Relaxed structures: Ti2Fe4SnC

In Ti2Fe4SnC, every Ti atom was replaced by Zr or Hf. Each began in the structure of Ti2Fe4SnC, and the atoms and the lattice relaxed within its symmetry.

Zr2Fe4SnC (P4/mmm), held on the lattice of Ti2Fe4SnC, relaxed in PBEsol (Quantum ESPRESSO):
{"group": "P4/mmm", "cell": {"a": 3.975, "c": 5.796}, "sites": [["C", "1b", 0, 0, 0.5], ["Fe", "4i", 0, 0.5, 0.2722], ["Sn", "1c", 0.5, 0.5, 0], ["Zr", "1a", 0, 0, 0], ["Zr", "1d", 0.5, 0.5, 0.5]]}
